Relaxed structures: Ga2InBAs4

In Ga2InBAs4, one Ga atom in 8 (site 1 of 2) was replaced by Ge or Sn. All runs used one cell of 32 atoms, in which the atoms and the lattice relaxed.

Ge substituting for Ga (site 1 of 2) in Ga2InBAs4 (Pm), 1 in 8, relaxed in PBEsol (GPAW):
32
Lattice="-6.4978 0 6.8872 6.4974 0 6.8839 -6.4976 7.7611 0.0016" pbc="T T T"
As -3.833 5.813 1.365
B -3.222 3.904 2.404
As -1.141 3.889 2.39
As -7.638 7.752 2.392
As -3.996 7.735 4.286
As -4.01 3.891 4.361
As -10.508 7.751 4.363
Ga 0.028 0.007 4.496
Ga -6.487 3.893 4.483
Ga 0.028 3.873 4.496
Ga -3.215 1.94 5.706
As -0.747 1.94 5.696
Ge 3.222 1.94 5.685
Ga -9.711 5.817 5.728
As -7.25 5.825 5.687
Ga -3.213 5.825 5.726
As -0.752 5.816 5.685
In -6.474 1.94 8.103
In 0.073 1.94 8.119
In -6.436 5.818 8.11
In 0.062 5.823 8.108
As -3.852 1.94 8.212
As 2.672 1.94 8.328
As -3.833 5.829 8.25
B -3.219 0.007 9.213
B -3.219 3.873 9.213
As -1.141 0.001 9.25
As -1.141 3.88 9.25
B -3.222 7.738 9.29
As -3.996 3.906 11.171
Ga -6.487 7.749 11.368
As -0.791 1.94 12.546

Sn substituting for Ga (site 1 of 2) in Ga2InBAs4 (Pm), 1 in 8, relaxed in PBEsol (GPAW):
32
Lattice="-6.512 0 6.8971 6.5201 0 6.9019 -6.516 7.8157 -0.0024" pbc="T T T"
As -3.844 5.848 1.358
B -3.231 3.943 2.412
As -1.15 3.919 2.375
As -7.666 7.804 2.372
As -4.049 7.699 4.245
As -4.002 3.917 4.37
As -10.518 7.807 4.367
Ga -6.478 3.936 4.484
Ga -0.005 3.92 4.494
Ga -6.521 7.804 4.492
Ga -3.22 1.954 5.713
As -0.736 1.954 5.691
Sn 3.233 1.954 5.727
Ga -3.222 5.849 5.735
Ga -9.738 5.874 5.733
As -7.275 5.857 5.699
As -0.759 5.866 5.701
In 0.04 1.954 8.137
In -6.449 5.863 8.126
In 0.067 5.86 8.129
In -6.452 1.954 8.157
As -3.833 1.954 8.237
As -3.84 5.875 8.257
As 2.646 1.954 8.428
B -3.222 3.926 9.213
B -9.738 7.797 9.21
As -1.14 3.915 9.276
As -7.656 7.808 9.274
B -3.227 7.781 9.312
As -4.045 4.025 11.145
Ga -6.474 7.787 11.384
As -0.651 1.954 12.587

Sn substituting for Ga (site 1 of 2) in Ga2InBAs4 (Pm), 1 in 8, relaxed in r2SCAN (VASP):
32
Lattice="-6.5149 0 6.906 6.5303 0 6.9177 -6.5226 7.8407 -0.0058" pbc="T T T"
As -3.85 5.861 1.345
B -3.227 3.948 2.436
As -1.14 3.93 2.387
As -7.662 7.831 2.382
As -4.06 7.72 4.264
As -4.008 3.931 4.403
As -10.531 7.83 4.397
Ga -0.006 3.931 4.498
Ga -6.483 3.954 4.493
Ga -6.529 7.83 4.492
Ga -3.213 1.96 5.725
As -0.735 1.96 5.68
Sn 3.244 1.96 5.74
Ga -9.74 5.89 5.732
As -7.286 5.879 5.682
Ga -3.217 5.871 5.737
As -0.763 5.882 5.688
In 0.032 1.96 8.143
In -6.46 5.881 8.121
In 0.063 5.88 8.126
In -6.459 1.96 8.15
As -3.834 1.96 8.239
As -3.842 5.9 8.257
As 2.647 1.96 8.45
B -3.213 3.952 9.24
B -9.735 7.809 9.234
As -1.123 3.932 9.304
As -7.646 7.829 9.298
B -3.219 7.813 9.348
As -4.052 4.041 11.176
Ga -6.476 7.808 11.405
As -0.642 1.96 12.584
